Relaxed structures: Ca3Mg

In Ca3Mg, every Mg atom was replaced by Al, Zn or Ag. Each began in the structure of Ca3Mg, and the atoms and the lattice relaxed within its symmetry.

Ca3Mg (P-6m2), relaxed in r2SCAN (our DFT code):
{"group": "P-6m2", "cell": {"a": 3.844, "c": 11.994}, "sites": [["Ca", "1a", 0, 0, 0], ["Ca", "2h", "1/3", "2/3", 0.2721], ["Mg", "1b", 0, 0, 0.5]]}

Ca3Mg (P-6m2), relaxed in PBEsol (our DFT code):
{"group": "P-6m2", "cell": {"a": 3.762, "c": 11.866}, "sites": [["Ca", "1a", 0, 0, 0], ["Ca", "2h", "1/3", "2/3", 0.2703], ["Mg", "1b", 0, 0, 0.5]]}

Ca3Mg (P-6m2), relaxed in LDA (GPAW):
{"group": "P-6m2", "cell": {"a": 3.701, "c": 11.608}, "sites": [["Ca", "1a", 0, 0, 0], ["Ca", "2h", "1/3", "2/3", 0.2702], ["Mg", "1b", 0, 0, 0.5]]}

Ca3Mg (P-6m2), relaxed in BEEF-vdW (VASP):
{"group": "P-6m2", "cell": {"a": 3.847, "c": 12.012}, "sites": [["Ca", "1a", 0, 0, 0], ["Ca", "2h", "1/3", "2/3", 0.2721], ["Mg", "1b", 0, 0, 0.5]]}

Ca3Mg (P-6m2), relaxed in r2SCAN+D3(BJ) (VASP):
{"group": "P-6m2", "cell": {"a": 3.81, "c": 11.927}, "sites": [["Ca", "1a", 0, 0, 0], ["Ca", "2h", "1/3", "2/3", 0.2721], ["Mg", "1b", 0, 0, 0.5]]}

Ca3Mg (P-6m2), relaxed in HSE06 (our DFT code):
{"group": "P-6m2", "cell": {"a": 3.887, "c": 12.005}, "sites": [["Ca", "1a", 0, 0, 0], ["Ca", "2h", "1/3", "2/3", 0.2748], ["Mg", "1b", 0, 0, 0.5]]}

Ca3Al (P-6m2), unstable to distortion according to a learned potential, relaxed in PBEsol (our DFT code):
{"group": "P-6m2", "cell": {"a": 3.733, "c": 11.292}, "sites": [["Al", "1b", 0, 0, 0.5], ["Ca", "1a", 0, 0, 0], ["Ca", "2h", "1/3", "2/3", 0.2914]]}

Ca3Al (P-6m2), unstable to distortion according to a learned potential, relaxed in LDA (GPAW):
{"group": "P-6m2", "cell": {"a": 3.677, "c": 11.086}, "sites": [["Al", "1b", 0, 0, 0.5], ["Ca", "1a", 0, 0, 0], ["Ca", "2h", "1/3", "2/3", 0.2896]]}

Ca3Al (P-6m2), unstable to distortion according to a learned potential, relaxed in BEEF-vdW (VASP):
{"group": "P-6m2", "cell": {"a": 3.818, "c": 11.42}, "sites": [["Al", "1b", 0, 0, 0.5], ["Ca", "1a", 0, 0, 0], ["Ca", "2h", "1/3", "2/3", 0.2928]]}

Ca3Al (P-6m2), unstable to distortion according to a learned potential, relaxed in r2SCAN+D3(BJ) (VASP):
{"group": "P-6m2", "cell": {"a": 3.79, "c": 11.352}, "sites": [["Al", "1b", 0, 0, 0.5], ["Ca", "1a", 0, 0, 0], ["Ca", "2h", "1/3", "2/3", 0.2932]]}

Ca3Al (P-6m2), unstable to distortion according to a learned potential, relaxed in HSE06 (our DFT code):
{"group": "P-6m2", "cell": {"a": 3.836, "c": 11.46}, "sites": [["Al", "1b", 0, 0, 0.5], ["Ca", "1a", 0, 0, 0], ["Ca", "2h", "1/3", "2/3", 0.2942]]}

Ca3Zn (P-6m2), relaxed in PBEsol (our DFT code):
{"group": "P-6m2", "cell": {"a": 3.872, "c": 10.495}, "sites": [["Ca", "1a", 0, 0, 0], ["Ca", "2h", "1/3", "2/3", 0.3036], ["Zn", "1b", 0, 0, 0.5]]}

Ca3Zn (P-6m2), relaxed in LDA (GPAW):
{"group": "P-6m2", "cell": {"a": 3.795, "c": 10.317}, "sites": [["Ca", "1a", 0, 0, 0], ["Ca", "2h", "1/3", "2/3", 0.3034], ["Zn", "1b", 0, 0, 0.5]]}

Ca3Zn (P-6m2), relaxed in BEEF-vdW (VASP):
{"group": "P-6m2", "cell": {"a": 3.963, "c": 10.771}, "sites": [["Ca", "1a", 0, 0, 0], ["Ca", "2h", "1/3", "2/3", 0.2994], ["Zn", "1b", 0, 0, 0.5]]}

Ca3Zn (P-6m2), relaxed in r2SCAN+D3(BJ) (VASP):
{"group": "P-6m2", "cell": {"a": 3.936, "c": 10.503}, "sites": [["Ca", "1a", 0, 0, 0], ["Ca", "2h", "1/3", "2/3", 0.3055], ["Zn", "1b", 0, 0, 0.5]]}

Ca3Zn (P-6m2), relaxed in HSE06 (our DFT code):
{"group": "P-6m2", "cell": {"a": 3.995, "c": 10.745}, "sites": [["Ca", "1a", 0, 0, 0], ["Ca", "2h", "1/3", "2/3", 0.3031], ["Zn", "1b", 0, 0, 0.5]]}

Ca3Ag (P-6m2), unstable to distortion according to a learned potential, relaxed in PBEsol (our DFT code):
{"group": "P-6m2", "cell": {"a": 3.9, "c": 10.413}, "sites": [["Ag", "1b", 0, 0, 0.5], ["Ca", "1a", 0, 0, 0], ["Ca", "2h", "1/3", "2/3", 0.3058]]}

Ca3Ag (P-6m2), unstable to distortion according to a learned potential, relaxed in LDA (GPAW):
{"group": "P-6m2", "cell": {"a": 3.83, "c": 10.236}, "sites": [["Ag", "1b", 0, 0, 0.5], ["Ca", "1a", 0, 0, 0], ["Ca", "2h", "1/3", "2/3", 0.3064]]}

Ca3Ag (P-6m2), unstable to distortion according to a learned potential, relaxed in BEEF-vdW (VASP):
{"group": "P-6m2", "cell": {"a": 4.0, "c": 10.675}, "sites": [["Ag", "1b", 0, 0, 0.5], ["Ca", "1a", 0, 0, 0], ["Ca", "2h", "1/3", "2/3", 0.3005]]}

Ca3Ag (P-6m2), unstable to distortion according to a learned potential, relaxed in r2SCAN+D3(BJ) (VASP):
{"group": "P-6m2", "cell": {"a": 3.946, "c": 10.467}, "sites": [["Ag", "1b", 0, 0, 0.5], ["Ca", "1a", 0, 0, 0], ["Ca", "2h", "1/3", "2/3", 0.306]]}

Ca3Ag (P-6m2), unstable to distortion according to a learned potential, relaxed in HSE06 (our DFT code):
{"group": "P-6m2", "cell": {"a": 4.012, "c": 10.666}, "sites": [["Ag", "1b", 0, 0, 0.5], ["Ca", "1a", 0, 0, 0], ["Ca", "2h", "1/3", "2/3", 0.3052]]}

Ca3Ag (P-6m2), held on the lattice of Ca3Mg, relaxed in r2SCAN (our DFT code):
{"group": "P-6m2", "cell": {"a": 3.844, "c": 11.994}, "sites": [["Ag", "1b", 0, 0, 0.5], ["Ca", "1a", 0, 0, 0], ["Ca", "2h", "1/3", "2/3", 0.3117]]}

Ca3Ag (P-6m2), held on the lattice of Ca3Mg, relaxed in PBEsol (our DFT code):
{"group": "P-6m2", "cell": {"a": 3.762, "c": 11.866}, "sites": [["Ag", "1b", 0, 0, 0.5], ["Ca", "1a", 0, 0, 0], ["Ca", "2h", "1/3", "2/3", 0.3117]]}

Ca3Ag (P-6m2), held on the lattice of Ca3Mg, relaxed in LDA (GPAW):
{"group": "P-6m2", "cell": {"a": 3.701, "c": 11.608}, "sites": [["Ag", "1b", 0, 0, 0.5], ["Ca", "1a", 0, 0, 0], ["Ca", "2h", "1/3", "2/3", 0.3124]]}

Ca3Ag (P-6m2), held on the lattice of Ca3Mg, relaxed in BEEF-vdW (VASP):
{"group": "P-6m2", "cell": {"a": 3.847, "c": 12.012}, "sites": [["Ag", "1b", 0, 0, 0.5], ["Ca", "1a", 0, 0, 0], ["Ca", "2h", "1/3", "2/3", 0.301]]}

Ca3Ag (P-6m2), held on the lattice of Ca3Mg, relaxed in r2SCAN+D3(BJ) (VASP):
{"group": "P-6m2", "cell": {"a": 3.811, "c": 11.927}, "sites": [["Ag", "1b", 0, 0, 0.5], ["Ca", "1a", 0, 0, 0], ["Ca", "2h", "1/3", "2/3", 0.3097]]}

Ca3Ag (P-6m2), held on the lattice of Ca3Mg, relaxed in HSE06 (our DFT code):
{"group": "P-6m2", "cell": {"a": 3.888, "c": 12.005}, "sites": [["Ag", "1b", 0, 0, 0.5], ["Ca", "1a", 0, 0, 0], ["Ca", "2h", "1/3", "2/3", 0.3071]]}
